Relaxed structures: Al2PAs

A uniaxial stress strained Al2PAs along [0001]. Positive strain is tensile. The atoms and the rest of the lattice relaxed, so that the only stress is the imposed one.

Al2PAs (P3m1), -1.5% uniaxial strain along [0001], relaxed in r2SCAN (VASP):
{"group": "P3m1", "cell": {"a": 3.944, "c": 6.369}, "sites": [["Al", "1a", 0, 0, 0.5064], ["Al", "1c", "2/3", "1/3", 0.9915], ["As", "1c", "2/3", "1/3", 0.375], ["P", "1a", 0, 0, 0.8771]]}

Al2PAs (P3m1), -1.5% uniaxial strain along [0001], relaxed in PBEsol (Quantum ESPRESSO):
{"group": "P3m1", "cell": {"a": 3.943, "c": 6.36}, "sites": [["Al", "1a", 0, 0, 0.5065], ["Al", "1c", "2/3", "1/3", 0.9909], ["As", "1c", "2/3", "1/3", 0.3749], ["P", "1a", 0, 0, 0.8776]]}

Al2PAs (P3m1), -1.5% uniaxial strain along [0001], relaxed in LDA (GPAW):
{"group": "P3m1", "cell": {"a": 3.918, "c": 6.323}, "sites": [["Al", "1a", 0, 0, 0.5064], ["Al", "1c", "2/3", "1/3", 0.9911], ["As", "1c", "2/3", "1/3", 0.3749], ["P", "1a", 0, 0, 0.8775]]}

Al2PAs (P3m1), +1.5% uniaxial strain along [0001], relaxed in r2SCAN (VASP):
{"group": "P3m1", "cell": {"a": 3.922, "c": 6.563}, "sites": [["Al", "1a", 0, 0, 0.5088], ["Al", "1c", "2/3", "1/3", 0.9942], ["As", "1c", "2/3", "1/3", 0.3727], ["P", "1a", 0, 0, 0.8744]]}

Al2PAs (P3m1), +1.5% uniaxial strain along [0001], relaxed in PBEsol (Quantum ESPRESSO):
{"group": "P3m1", "cell": {"a": 3.918, "c": 6.554}, "sites": [["Al", "1a", 0, 0, 0.5091], ["Al", "1c", "2/3", "1/3", 0.994], ["As", "1c", "2/3", "1/3", 0.3724], ["P", "1a", 0, 0, 0.8745]]}

Al2PAs (P3m1), +1.5% uniaxial strain along [0001], relaxed in LDA (GPAW):
{"group": "P3m1", "cell": {"a": 3.893, "c": 6.516}, "sites": [["Al", "1a", 0, 0, 0.509], ["Al", "1c", "2/3", "1/3", 0.9942], ["As", "1c", "2/3", "1/3", 0.3724], ["P", "1a", 0, 0, 0.8745]]}

Al2PAs (P3m1), +3% uniaxial strain along [0001], relaxed in r2SCAN (VASP):
{"group": "P3m1", "cell": {"a": 3.912, "c": 6.66}, "sites": [["Al", "1a", 0, 0, 0.5097], ["Al", "1c", "2/3", "1/3", 0.9952], ["As", "1c", "2/3", "1/3", 0.3718], ["P", "1a", 0, 0, 0.8733]]}

Al2PAs (P3m1), +3% uniaxial strain along [0001], relaxed in PBEsol (Quantum ESPRESSO):
{"group": "P3m1", "cell": {"a": 3.908, "c": 6.651}, "sites": [["Al", "1a", 0, 0, 0.5101], ["Al", "1c", "2/3", "1/3", 0.9951], ["As", "1c", "2/3", "1/3", 0.3715], ["P", "1a", 0, 0, 0.8733]]}

Al2PAs (P3m1), +3% uniaxial strain along [0001], relaxed in LDA (GPAW):
{"group": "P3m1", "cell": {"a": 3.882, "c": 6.612}, "sites": [["Al", "1a", 0, 0, 0.51], ["Al", "1c", "2/3", "1/3", 0.9954], ["As", "1c", "2/3", "1/3", 0.3714], ["P", "1a", 0, 0, 0.8733]]}

Al2PAs (P3m1), +3% uniaxial strain along [0001], other dimensions held, relaxed in r2SCAN (VASP):
{"group": "P3m1", "cell": {"a": 3.932, "c": 6.66}, "sites": [["Al", "1a", 0, 0, 0.5093], ["Al", "1c", "2/3", "1/3", 0.9948], ["As", "1c", "2/3", "1/3", 0.3723], ["P", "1a", 0, 0, 0.8736]]}

Al2PAs (P3m1), +3% uniaxial strain along [0001], other dimensions held, relaxed in PBEsol (Quantum ESPRESSO):
{"group": "P3m1", "cell": {"a": 3.93, "c": 6.651}, "sites": [["Al", "1a", 0, 0, 0.5096], ["Al", "1c", "2/3", "1/3", 0.9947], ["As", "1c", "2/3", "1/3", 0.372], ["P", "1a", 0, 0, 0.8737]]}

Al2PAs (P3m1), +3% uniaxial strain along [0001], other dimensions held, relaxed in LDA (GPAW):
{"group": "P3m1", "cell": {"a": 3.905, "c": 6.612}, "sites": [["Al", "1a", 0, 0, 0.5095], ["Al", "1c", "2/3", "1/3", 0.9949], ["As", "1c", "2/3", "1/3", 0.3719], ["P", "1a", 0, 0, 0.8737]]}
